Relaxed structures: NbOClBr2

In NbOClBr2, every Cl atom was replaced by F or I. Each began in the structure of NbOClBr2, and the atoms and the lattice relaxed within its symmetry.

NbOClBr2 (C2), relaxed in optB88-vdW (SIESTA):
{"group": "C2", "cell": {"a": 12.65, "b": 3.881, "c": 11.042, "beta": 117.19}, "sites": [["Br", "4c", 0.1014, 0.0526, 0.4098], ["Br", "4c", 0.1129, 0.0597, 0.9497], ["Cl", "4c", 0.1707, 0.554, 0.7109], ["Nb", "4c", 0.1255, 0.0129, 0.2022], ["O", "4c", 0.1147, 0.5427, 0.1862]]}

NbOFBr2 (C2), relaxed in rVV10 (our DFT code):
{"group": "C2", "cell": {"a": 12.391, "b": 3.927, "c": 10.523, "beta": 115.18}, "sites": [["Br", "4c", 0.1015, 0.0547, 0.424], ["Br", "4c", 0.1117, 0.0614, 0.9392], ["F", "4c", 0.2041, 0.5559, 0.7299], ["Nb", "4c", 0.1298, 0.0044, 0.2069], ["O", "4c", 0.1212, 0.5455, 0.1919]]}

NbOFBr2 (C2), relaxed in HSE06+D3(BJ) (our DFT code):
{"group": "C2", "cell": {"a": 12.306, "b": 3.888, "c": 10.497, "beta": 115.78}, "sites": [["Br", "4c", 0.0976, 0.0559, 0.416], ["Br", "4c", 0.1103, 0.0631, 0.9422], ["F", "4c", 0.2062, 0.5569, 0.7305], ["Nb", "4c", 0.1295, 0.9984, 0.2052], ["O", "4c", 0.1215, 0.5476, 0.1903]]}

NbOFBr2 (C2), relaxed in optB88-vdW (SIESTA):
{"group": "C2", "cell": {"a": 11.961, "b": 3.894, "c": 10.482, "beta": 116.43}, "sites": [["Br", "4c", 0.0968, 0.0536, 0.4177], ["Br", "4c", 0.1127, 0.0596, 0.9414], ["F", "4c", 0.186, 0.5568, 0.7184], ["Nb", "4c", 0.1392, 0.0093, 0.2103], ["O", "4c", 0.1308, 0.5424, 0.1953]]}

NbOIBr2 (C2), relaxed in rVV10 (our DFT code):
{"group": "C2", "cell": {"a": 14.022, "b": 3.904, "c": 12.048, "beta": 121.65}, "sites": [["Br", "4c", 0.1021, 0.058, 0.9536], ["Br", "4c", 0.1177, 0.0523, 0.3939], ["I", "4c", 0.1488, 0.5508, 0.697], ["Nb", "4c", 0.1279, 0.0155, 0.1952], ["O", "4c", 0.1204, 0.5452, 0.1817]]}

NbOIBr2 (C2), relaxed in HSE06+D3(BJ) (our DFT code):
{"group": "C2", "cell": {"a": 13.822, "b": 3.88, "c": 11.847, "beta": 121.82}, "sites": [["Br", "4c", 0.1011, 0.0638, 0.9549], ["Br", "4c", 0.1159, 0.0548, 0.3918], ["I", "4c", 0.152, 0.5539, 0.6993], ["Nb", "4c", 0.1265, 0.002, 0.1947], ["O", "4c", 0.1183, 0.5473, 0.1809]]}
